Relaxed structures: Zn5S2Se2Te

Biaxial strain was applied to Zn5S2Se2Te in the (10-10) plane. Positive strain is tensile. Indices refer to the conventional cell of the ordered crystal (R3m). The atoms and the rest of the lattice relaxed, so that the only stress is the imposed one.

Zn5S2Se2Te (R3m), relaxed in SG4 (VASP):
{"group": "R3m", "cell": {"a": 3.965, "c": 48.702}, "sites": [["S", "3a", 0, 0, 0.4843], ["S", "3a", 0, 0, 0.9465], ["Se", "3a", 0, 0, 0.0871], ["Se", "3a", 0, 0, 0.216], ["Te", "3a", 0, 0, 0.6831], ["Zn", "3a", 0, 0, 0.1374], ["Zn", "3a", 0, 0, 0.2663], ["Zn", "3a", 0, 0, 0.5321], ["Zn", "3a", 0, 0, 0.7368], ["Zn", "3a", 0, 0, 0.9938]]}

Zn5S2Se2Te (R3m), relaxed in LDA (VASP):
{"group": "R3m", "cell": {"a": 3.927, "c": 48.259}, "sites": [["S", "3a", 0, 0, 0.0534], ["S", "3a", 0, 0, 0.5156], ["Se", "3a", 0, 0, 0.784], ["Se", "3a", 0, 0, 0.9129], ["Te", "3a", 0, 0, 0.3169], ["Zn", "3a", 0, 0, 0.0062], ["Zn", "3a", 0, 0, 0.2633], ["Zn", "3a", 0, 0, 0.4678], ["Zn", "3a", 0, 0, 0.7338], ["Zn", "3a", 0, 0, 0.8627]]}

Zn5S2Se2Te (R3m), relaxed in r2SCAN+D3(BJ) (our DFT code):
{"group": "R3m", "cell": {"a": 3.969, "c": 48.742}, "sites": [["S", "3a", 0, 0, 0.4844], ["S", "3a", 0, 0, 0.9466], ["Se", "3a", 0, 0, 0.0871], ["Se", "3a", 0, 0, 0.216], ["Te", "3a", 0, 0, 0.6831], ["Zn", "3a", 0, 0, 0.1372], ["Zn", "3a", 0, 0, 0.2662], ["Zn", "3a", 0, 0, 0.5322], ["Zn", "3a", 0, 0, 0.7368], ["Zn", "3a", 0, 0, 0.9939]]}

Zn5S2Se2Te (R3m), relaxed in HSE06 (our DFT code):
{"group": "R3m", "cell": {"a": 4.016, "c": 49.302}, "sites": [["S", "3a", 0, 0, 0.4844], ["S", "3a", 0, 0, 0.9467], ["Se", "3a", 0, 0, 0.087], ["Se", "3a", 0, 0, 0.216], ["Te", "3a", 0, 0, 0.683], ["Zn", "3a", 0, 0, 0.1372], ["Zn", "3a", 0, 0, 0.2661], ["Zn", "3a", 0, 0, 0.5322], ["Zn", "3a", 0, 0, 0.7368], ["Zn", "3a", 0, 0, 0.994]]}

Zn5S2Se2Te (R3m), relaxed in HSE12+SOC (our DFT code):
{"group": "R3m", "cell": {"a": 4.01, "c": 49.246}, "sites": [["S", "3a", 0, 0, 0.4844], ["S", "3a", 0, 0, 0.9467], ["Se", "3a", 0, 0, 0.087], ["Se", "3a", 0, 0, 0.2159], ["Te", "3a", 0, 0, 0.683], ["Zn", "3a", 0, 0, 0.1372], ["Zn", "3a", 0, 0, 0.2661], ["Zn", "3a", 0, 0, 0.5322], ["Zn", "3a", 0, 0, 0.7368], ["Zn", "3a", 0, 0, 0.994]]}

Zn5S2Se2Te (R3m), -1.5% biaxial strain in the (10-10) plane, relaxed in r2SCAN (our DFT code):
{"group": "Cm", "cell": {"a": 6.998, "b": 3.932, "c": 16.254, "beta": 98.16}, "sites": [["S", "2a", 0.023, 0.5, 0.5473], ["S", "2a", 0.0502, 0, 0.1608], ["Se", "2a", 0.2855, 0.5, 0.3525], ["Se", "2a", 0.4141, 0.5, 0.7392], ["Te", "2a", 0.3093, 0, 0.9513], ["Zn", "2a", 0.0021, 0, 0.018], ["Zn", "2a", 0.2327, 0.5, 0.201], ["Zn", "2a", 0.2604, 0, 0.7891], ["Zn", "2a", 0.3671, 0.5, 0.5878], ["Zn", "2a", 0.4723, 0, 0.403]]}

Zn5S2Se2Te (R3m), -1.5% biaxial strain in the (10-10) plane, relaxed in PBEsol (our DFT code):
{"group": "Cm", "cell": {"a": 6.954, "b": 3.906, "c": 16.156, "beta": 98.17}, "sites": [["S", "2a", 0.0233, 0.5, 0.5475], ["S", "2a", 0.05, 0, 0.1611], ["Se", "2a", 0.2854, 0.5, 0.3525], ["Se", "2a", 0.4142, 0.5, 0.7391], ["Te", "2a", 0.3089, 0, 0.951], ["Zn", "2a", 0.0021, 0, 0.0182], ["Zn", "2a", 0.2326, 0.5, 0.2008], ["Zn", "2a", 0.2604, 0, 0.7891], ["Zn", "2a", 0.3671, 0.5, 0.5875], ["Zn", "2a", 0.4725, 0, 0.4031]]}

Zn5S2Se2Te (R3m), -1.5% biaxial strain in the (10-10) plane, relaxed in SG4 (VASP):
{"group": "Cm", "cell": {"a": 6.958, "b": 3.906, "c": 16.154, "beta": 98.17}, "sites": [["S", "2a", 0.0238, 0.5, 0.5476], ["S", "2a", 0.0499, 0, 0.1614], ["Se", "2a", 0.2856, 0.5, 0.3525], ["Se", "2a", 0.4144, 0.5, 0.739], ["Te", "2a", 0.3082, 0, 0.951], ["Zn", "2a", 0.0016, 0, 0.0186], ["Zn", "2a", 0.2325, 0.5, 0.2006], ["Zn", "2a", 0.2605, 0, 0.789], ["Zn", "2a", 0.3671, 0.5, 0.5871], ["Zn", "2a", 0.4728, 0, 0.4033]]}

Zn5S2Se2Te (R3m), -1.5% biaxial strain in the (10-10) plane, relaxed in r2SCAN+D3(BJ) (our DFT code):
{"group": "Cm", "cell": {"a": 6.961, "b": 3.91, "c": 16.167, "beta": 98.16}, "sites": [["S", "2a", 0.0234, 0.5, 0.5474], ["S", "2a", 0.0501, 0, 0.1611], ["Se", "2a", 0.2856, 0.5, 0.3525], ["Se", "2a", 0.4141, 0.5, 0.7391], ["Te", "2a", 0.3089, 0, 0.9511], ["Zn", "2a", 0.002, 0, 0.0182], ["Zn", "2a", 0.2327, 0.5, 0.2009], ["Zn", "2a", 0.2603, 0, 0.789], ["Zn", "2a", 0.3671, 0.5, 0.5876], ["Zn", "2a", 0.4726, 0, 0.403]]}

Zn5S2Se2Te (R3m), -1.5% biaxial strain in the (10-10) plane, relaxed in HSE06 (our DFT code):
{"group": "Cm", "cell": {"a": 7.039, "b": 3.956, "c": 16.353, "beta": 98.16}, "sites": [["S", "2a", 0.0228, 0.5, 0.5473], ["S", "2a", 0.0502, 0, 0.1607], ["Se", "2a", 0.2855, 0.5, 0.3526], ["Se", "2a", 0.4141, 0.5, 0.7393], ["Te", "2a", 0.3095, 0, 0.9512], ["Zn", "2a", 0.0023, 0, 0.0177], ["Zn", "2a", 0.2328, 0.5, 0.2012], ["Zn", "2a", 0.2604, 0, 0.7891], ["Zn", "2a", 0.3669, 0.5, 0.5879], ["Zn", "2a", 0.4722, 0, 0.4031]]}

Zn5S2Se2Te (R3m), -1.5% biaxial strain in the (10-10) plane, relaxed in HSE12+SOC (our DFT code):
{"group": "Cm", "cell": {"a": 7.029, "b": 3.95, "c": 16.335, "beta": 98.16}, "sites": [["S", "2a", 0.0227, 0.5, 0.5473], ["S", "2a", 0.0502, 0, 0.1608], ["Se", "2a", 0.2855, 0.5, 0.3526], ["Se", "2a", 0.414, 0.5, 0.7392], ["Te", "2a", 0.3095, 0, 0.9511], ["Zn", "2a", 0.0024, 0, 0.0178], ["Zn", "2a", 0.2328, 0.5, 0.2012], ["Zn", "2a", 0.2604, 0, 0.789], ["Zn", "2a", 0.3669, 0.5, 0.5878], ["Zn", "2a", 0.4723, 0, 0.4031]]}

Zn5S2Se2Te (R3m), -1.5% biaxial strain in the (10-10) plane, relaxed in LDA (CP2K):
{"group": "Cm", "cell": {"a": 6.899, "b": 3.874, "c": 16.03, "beta": 98.16}, "sites": [["S", "2a", 0.0231, 0.5, 0.5475], ["S", "2a", 0.05, 0, 0.1613], ["Se", "2a", 0.2855, 0.5, 0.3525], ["Se", "2a", 0.4141, 0.5, 0.7389], ["Te", "2a", 0.3093, 0, 0.9511], ["Zn", "2a", 0.0026, 0, 0.0186], ["Zn", "2a", 0.2326, 0.5, 0.2009], ["Zn", "2a", 0.2603, 0, 0.789], ["Zn", "2a", 0.3667, 0.5, 0.5873], ["Zn", "2a", 0.4725, 0, 0.4031]]}

Zn5S2Se2Te (R3m), +1.5% biaxial strain in the (10-10) plane, relaxed in r2SCAN (our DFT code):
{"group": "Cm", "cell": {"a": 6.836, "b": 4.052, "c": 16.738, "beta": 97.91}, "sites": [["S", "2a", 0.0086, 0.5, 0.5461], ["S", "2a", 0.0563, 0, 0.1593], ["Se", "2a", 0.2828, 0.5, 0.3517], ["Se", "2a", 0.4118, 0.5, 0.7386], ["Te", "2a", 0.3243, 0, 0.9509], ["Zn", "2a", 0.0095, 0, 0.0184], ["Zn", "2a", 0.235, 0.5, 0.2021], ["Zn", "2a", 0.2659, 0, 0.7903], ["Zn", "2a", 0.3588, 0.5, 0.589], ["Zn", "2a", 0.4637, 0, 0.4038]]}

Zn5S2Se2Te (R3m), +1.5% biaxial strain in the (10-10) plane, relaxed in PBEsol (our DFT code):
{"group": "Cm", "cell": {"a": 6.787, "b": 4.025, "c": 16.638, "beta": 97.9}, "sites": [["S", "2a", 0.0085, 0.5, 0.5462], ["S", "2a", 0.0565, 0, 0.1594], ["Se", "2a", 0.2829, 0.5, 0.3516], ["Se", "2a", 0.4116, 0.5, 0.7385], ["Te", "2a", 0.3243, 0, 0.9506], ["Zn", "2a", 0.0096, 0, 0.0186], ["Zn", "2a", 0.2349, 0.5, 0.2019], ["Zn", "2a", 0.2659, 0, 0.7904], ["Zn", "2a", 0.3587, 0.5, 0.5888], ["Zn", "2a", 0.4637, 0, 0.404]]}

Zn5S2Se2Te (R3m), +1.5% biaxial strain in the (10-10) plane, relaxed in SG4 (VASP):
{"group": "Cm", "cell": {"a": 6.785, "b": 4.025, "c": 16.635, "beta": 97.9}, "sites": [["S", "2a", 0.0077, 0.5, 0.5464], ["S", "2a", 0.057, 0, 0.1596], ["Se", "2a", 0.2828, 0.5, 0.3516], ["Se", "2a", 0.4119, 0.5, 0.7384], ["Te", "2a", 0.3245, 0, 0.9504], ["Zn", "2a", 0.0098, 0, 0.0189], ["Zn", "2a", 0.2351, 0.5, 0.2017], ["Zn", "2a", 0.2665, 0, 0.7903], ["Zn", "2a", 0.3579, 0.5, 0.5886], ["Zn", "2a", 0.4635, 0, 0.4042]]}

Zn5S2Se2Te (R3m), +1.5% biaxial strain in the (10-10) plane, relaxed in r2SCAN+D3(BJ) (our DFT code):
{"group": "Cm", "cell": {"a": 6.795, "b": 4.029, "c": 16.649, "beta": 97.91}, "sites": [["S", "2a", 0.0083, 0.5, 0.5462], ["S", "2a", 0.0566, 0, 0.1595], ["Se", "2a", 0.2827, 0.5, 0.3516], ["Se", "2a", 0.4117, 0.5, 0.7385], ["Te", "2a", 0.3246, 0, 0.9507], ["Zn", "2a", 0.0098, 0, 0.0186], ["Zn", "2a", 0.2349, 0.5, 0.202], ["Zn", "2a", 0.266, 0, 0.7903], ["Zn", "2a", 0.3587, 0.5, 0.5889], ["Zn", "2a", 0.4634, 0, 0.4039]]}

Zn5S2Se2Te (R3m), +1.5% biaxial strain in the (10-10) plane, relaxed in HSE06 (our DFT code):
{"group": "Cm", "cell": {"a": 6.877, "b": 4.076, "c": 16.841, "beta": 97.91}, "sites": [["S", "2a", 0.0089, 0.5, 0.5461], ["S", "2a", 0.0562, 0, 0.1593], ["Se", "2a", 0.283, 0.5, 0.3518], ["Se", "2a", 0.4118, 0.5, 0.7387], ["Te", "2a", 0.324, 0, 0.9508], ["Zn", "2a", 0.0092, 0, 0.0181], ["Zn", "2a", 0.235, 0.5, 0.2021], ["Zn", "2a", 0.2658, 0, 0.7902], ["Zn", "2a", 0.3589, 0.5, 0.589], ["Zn", "2a", 0.4639, 0, 0.4038]]}

Zn5S2Se2Te (R3m), +1.5% biaxial strain in the (10-10) plane, relaxed in HSE12+SOC (our DFT code):
{"group": "Cm", "cell": {"a": 6.866, "b": 4.07, "c": 16.822, "beta": 97.91}, "sites": [["S", "2a", 0.0089, 0.5, 0.5461], ["S", "2a", 0.0562, 0, 0.1593], ["Se", "2a", 0.2829, 0.5, 0.3518], ["Se", "2a", 0.4119, 0.5, 0.7386], ["Te", "2a", 0.3239, 0, 0.9508], ["Zn", "2a", 0.0092, 0, 0.0182], ["Zn", "2a", 0.235, 0.5, 0.2022], ["Zn", "2a", 0.2659, 0, 0.7901], ["Zn", "2a", 0.359, 0.5, 0.589], ["Zn", "2a", 0.4638, 0, 0.4038]]}

Zn5S2Se2Te (R3m), +1.5% biaxial strain in the (10-10) plane, relaxed in LDA (CP2K):
{"group": "Cm", "cell": {"a": 6.731, "b": 3.992, "c": 16.508, "beta": 97.9}, "sites": [["S", "2a", 0.0085, 0.5, 0.5462], ["S", "2a", 0.0567, 0, 0.1597], ["Se", "2a", 0.2828, 0.5, 0.3516], ["Se", "2a", 0.4116, 0.5, 0.7382], ["Te", "2a", 0.3243, 0, 0.9506], ["Zn", "2a", 0.0096, 0, 0.019], ["Zn", "2a", 0.2349, 0.5, 0.202], ["Zn", "2a", 0.2659, 0, 0.7901], ["Zn", "2a", 0.3588, 0.5, 0.5887], ["Zn", "2a", 0.4636, 0, 0.404]]}

Zn5S2Se2Te (R3m), +3% biaxial strain in the (10-10) plane, relaxed in r2SCAN (our DFT code):
{"group": "Cm", "cell": {"a": 6.764, "b": 4.112, "c": 16.981, "beta": 97.81}, "sites": [["S", "2a", 0.0023, 0.5, 0.5456], ["S", "2a", 0.059, 0, 0.1587], ["Se", "2a", 0.282, 0.5, 0.3514], ["Se", "2a", 0.4105, 0.5, 0.7383], ["Te", "2a", 0.3309, 0, 0.9508], ["Zn", "2a", 0.0124, 0, 0.0185], ["Zn", "2a", 0.2361, 0.5, 0.2024], ["Zn", "2a", 0.2682, 0, 0.7907], ["Zn", "2a", 0.355, 0.5, 0.5894], ["Zn", "2a", 0.4602, 0, 0.4041]]}

Zn5S2Se2Te (R3m), +3% biaxial strain in the (10-10) plane, relaxed in PBEsol (our DFT code):
{"group": "Cm", "cell": {"a": 6.709, "b": 4.084, "c": 16.88, "beta": 97.81}, "sites": [["S", "2a", 0.002, 0.5, 0.5457], ["S", "2a", 0.0593, 0, 0.1588], ["Se", "2a", 0.2821, 0.5, 0.3513], ["Se", "2a", 0.4105, 0.5, 0.7382], ["Te", "2a", 0.3312, 0, 0.9505], ["Zn", "2a", 0.0122, 0, 0.0191], ["Zn", "2a", 0.2358, 0.5, 0.2024], ["Zn", "2a", 0.2686, 0, 0.7906], ["Zn", "2a", 0.3551, 0.5, 0.5891], ["Zn", "2a", 0.46, 0, 0.4043]]}

Zn5S2Se2Te (R3m), +3% biaxial strain in the (10-10) plane, relaxed in SG4 (VASP):
{"group": "Cm", "cell": {"a": 6.704, "b": 4.084, "c": 16.877, "beta": 97.8}, "sites": [["S", "2a", 0.0012, 0.5, 0.5458], ["S", "2a", 0.0602, 0, 0.159], ["Se", "2a", 0.2822, 0.5, 0.3513], ["Se", "2a", 0.4102, 0.5, 0.738], ["Te", "2a", 0.3312, 0, 0.9503], ["Zn", "2a", 0.0122, 0, 0.0193], ["Zn", "2a", 0.2363, 0.5, 0.2023], ["Zn", "2a", 0.2687, 0, 0.7906], ["Zn", "2a", 0.3546, 0.5, 0.589], ["Zn", "2a", 0.4599, 0, 0.4046]]}

Zn5S2Se2Te (R3m), +3% biaxial strain in the (10-10) plane, relaxed in LDA (VASP):
{"group": "Cm", "cell": {"a": 6.641, "b": 4.045, "c": 16.725, "beta": 97.8}, "sites": [["S", "2a", 0.0013, 0.5, 0.5457], ["S", "2a", 0.0597, 0, 0.1589], ["Se", "2a", 0.2816, 0.5, 0.3513], ["Se", "2a", 0.4106, 0.5, 0.7381], ["Te", "2a", 0.3318, 0, 0.9503], ["Zn", "2a", 0.0128, 0, 0.0192], ["Zn", "2a", 0.2358, 0.5, 0.2025], ["Zn", "2a", 0.269, 0, 0.7905], ["Zn", "2a", 0.3548, 0.5, 0.5891], ["Zn", "2a", 0.4593, 0, 0.4044]]}

Zn5S2Se2Te (R3m), +3% biaxial strain in the (10-10) plane, relaxed in r2SCAN+D3(BJ) (our DFT code):
{"group": "Cm", "cell": {"a": 6.72, "b": 4.089, "c": 16.891, "beta": 97.8}, "sites": [["S", "2a", 0.0016, 0.5, 0.5457], ["S", "2a", 0.0594, 0, 0.1588], ["Se", "2a", 0.2817, 0.5, 0.3513], ["Se", "2a", 0.4105, 0.5, 0.7382], ["Te", "2a", 0.3316, 0, 0.9506], ["Zn", "2a", 0.013, 0, 0.0187], ["Zn", "2a", 0.2359, 0.5, 0.2024], ["Zn", "2a", 0.2685, 0, 0.7908], ["Zn", "2a", 0.3548, 0.5, 0.5894], ["Zn", "2a", 0.4596, 0, 0.4042]]}

Zn5S2Se2Te (R3m), +3% biaxial strain in the (10-10) plane, relaxed in HSE06 (our DFT code):
{"group": "Cm", "cell": {"a": 6.805, "b": 4.136, "c": 17.085, "beta": 97.8}, "sites": [["S", "2a", 0.0029, 0.5, 0.5457], ["S", "2a", 0.0587, 0, 0.1587], ["Se", "2a", 0.2822, 0.5, 0.3515], ["Se", "2a", 0.4106, 0.5, 0.7385], ["Te", "2a", 0.3304, 0, 0.9508], ["Zn", "2a", 0.0119, 0, 0.0183], ["Zn", "2a", 0.2361, 0.5, 0.2025], ["Zn", "2a", 0.268, 0, 0.7906], ["Zn", "2a", 0.3553, 0.5, 0.5895], ["Zn", "2a", 0.4606, 0, 0.4041]]}

Zn5S2Se2Te (R3m), +3% biaxial strain in the (10-10) plane, relaxed in HSE12+SOC (our DFT code):
{"group": "Cm", "cell": {"a": 6.793, "b": 4.13, "c": 17.066, "beta": 97.8}, "sites": [["S", "2a", 0.0029, 0.5, 0.5456], ["S", "2a", 0.0587, 0, 0.1588], ["Se", "2a", 0.2822, 0.5, 0.3515], ["Se", "2a", 0.4107, 0.5, 0.7384], ["Te", "2a", 0.3304, 0, 0.9507], ["Zn", "2a", 0.0119, 0, 0.0184], ["Zn", "2a", 0.236, 0.5, 0.2026], ["Zn", "2a", 0.2681, 0, 0.7905], ["Zn", "2a", 0.3554, 0.5, 0.5894], ["Zn", "2a", 0.4604, 0, 0.4041]]}

Zn5S2Se2Te (R3m), +3% biaxial strain in the (10-10) plane, other dimensions held, relaxed in r2SCAN (our DFT code):
{"group": "Cm", "cell": {"a": 6.915, "b": 4.112, "c": 16.981, "beta": 97.8}, "sites": [["S", "2a", 0.0084, 0.5, 0.5458], ["S", "2a", 0.0562, 0, 0.1589], ["Se", "2a", 0.2832, 0.5, 0.3517], ["Se", "2a", 0.4117, 0.5, 0.7387], ["Te", "2a", 0.3248, 0, 0.9514], ["Zn", "2a", 0.0093, 0, 0.018], ["Zn", "2a", 0.2354, 0.5, 0.2022], ["Zn", "2a", 0.2656, 0, 0.7903], ["Zn", "2a", 0.3582, 0.5, 0.5892], ["Zn", "2a", 0.4639, 0, 0.4038]]}

Zn5S2Se2Te (R3m), +3% biaxial strain in the (10-10) plane, other dimensions held, relaxed in PBEsol (our DFT code):
{"group": "Cm", "cell": {"a": 6.868, "b": 4.084, "c": 16.879, "beta": 97.8}, "sites": [["S", "2a", 0.0085, 0.5, 0.5459], ["S", "2a", 0.0562, 0, 0.1589], ["Se", "2a", 0.2832, 0.5, 0.3517], ["Se", "2a", 0.4117, 0.5, 0.7387], ["Te", "2a", 0.3247, 0, 0.9512], ["Zn", "2a", 0.0091, 0, 0.0184], ["Zn", "2a", 0.2352, 0.5, 0.2021], ["Zn", "2a", 0.2657, 0, 0.7903], ["Zn", "2a", 0.3584, 0.5, 0.589], ["Zn", "2a", 0.464, 0, 0.4039]]}

Zn5S2Se2Te (R3m), +3% biaxial strain in the (10-10) plane, other dimensions held, relaxed in SG4 (VASP):
{"group": "Cm", "cell": {"a": 6.868, "b": 4.084, "c": 16.877, "beta": 97.8}, "sites": [["S", "2a", 0.0081, 0.5, 0.5461], ["S", "2a", 0.0565, 0, 0.1591], ["Se", "2a", 0.2831, 0.5, 0.3517], ["Se", "2a", 0.4117, 0.5, 0.7386], ["Te", "2a", 0.3249, 0, 0.9509], ["Zn", "2a", 0.0094, 0, 0.0185], ["Zn", "2a", 0.2352, 0.5, 0.2019], ["Zn", "2a", 0.266, 0, 0.7903], ["Zn", "2a", 0.358, 0.5, 0.5888], ["Zn", "2a", 0.4638, 0, 0.4042]]}

Zn5S2Se2Te (R3m), +3% biaxial strain in the (10-10) plane, other dimensions held, relaxed in r2SCAN+D3(BJ) (our DFT code):
{"group": "Cm", "cell": {"a": 6.875, "b": 4.089, "c": 16.891, "beta": 97.8}, "sites": [["S", "2a", 0.0081, 0.5, 0.5459], ["S", "2a", 0.0564, 0, 0.159], ["Se", "2a", 0.283, 0.5, 0.3517], ["Se", "2a", 0.4117, 0.5, 0.7386], ["Te", "2a", 0.325, 0, 0.9512], ["Zn", "2a", 0.0096, 0, 0.0182], ["Zn", "2a", 0.2353, 0.5, 0.2022], ["Zn", "2a", 0.2658, 0, 0.7904], ["Zn", "2a", 0.3582, 0.5, 0.5891], ["Zn", "2a", 0.4636, 0, 0.4038]]}

Zn5S2Se2Te (R3m), +3% biaxial strain in the (10-10) plane, other dimensions held, relaxed in HSE06 (our DFT code):
{"group": "Cm", "cell": {"a": 6.956, "b": 4.136, "c": 17.085, "beta": 97.8}, "sites": [["S", "2a", 0.0087, 0.5, 0.5459], ["S", "2a", 0.056, 0, 0.1588], ["Se", "2a", 0.2833, 0.5, 0.3518], ["Se", "2a", 0.4117, 0.5, 0.7388], ["Te", "2a", 0.3245, 0, 0.9513], ["Zn", "2a", 0.009, 0, 0.0178], ["Zn", "2a", 0.2355, 0.5, 0.2023], ["Zn", "2a", 0.2655, 0, 0.7903], ["Zn", "2a", 0.3584, 0.5, 0.5892], ["Zn", "2a", 0.4641, 0, 0.4038]]}

Zn5S2Se2Te (R3m), +3% biaxial strain in the (10-10) plane, other dimensions held, relaxed in HSE12+SOC (our DFT code):
{"group": "Cm", "cell": {"a": 6.945, "b": 4.13, "c": 17.066, "beta": 97.8}, "sites": [["S", "2a", 0.0087, 0.5, 0.5458], ["S", "2a", 0.0561, 0, 0.1589], ["Se", "2a", 0.2833, 0.5, 0.3518], ["Se", "2a", 0.4117, 0.5, 0.7387], ["Te", "2a", 0.3244, 0, 0.9513], ["Zn", "2a", 0.009, 0, 0.0179], ["Zn", "2a", 0.2355, 0.5, 0.2024], ["Zn", "2a", 0.2656, 0, 0.7902], ["Zn", "2a", 0.3584, 0.5, 0.5892], ["Zn", "2a", 0.4641, 0, 0.4038]]}

Zn5S2Se2Te (R3m), +3% biaxial strain in the (10-10) plane, other dimensions held, relaxed in LDA (CP2K):
{"group": "Cm", "cell": {"a": 6.813, "b": 4.051, "c": 16.747, "beta": 97.79}, "sites": [["S", "2a", 0.0084, 0.5, 0.5459], ["S", "2a", 0.0565, 0, 0.1592], ["Se", "2a", 0.2832, 0.5, 0.3517], ["Se", "2a", 0.4116, 0.5, 0.7384], ["Te", "2a", 0.3247, 0, 0.9512], ["Zn", "2a", 0.0091, 0, 0.0187], ["Zn", "2a", 0.2352, 0.5, 0.2021], ["Zn", "2a", 0.2658, 0, 0.7901], ["Zn", "2a", 0.3584, 0.5, 0.5888], ["Zn", "2a", 0.4638, 0, 0.4039]]}
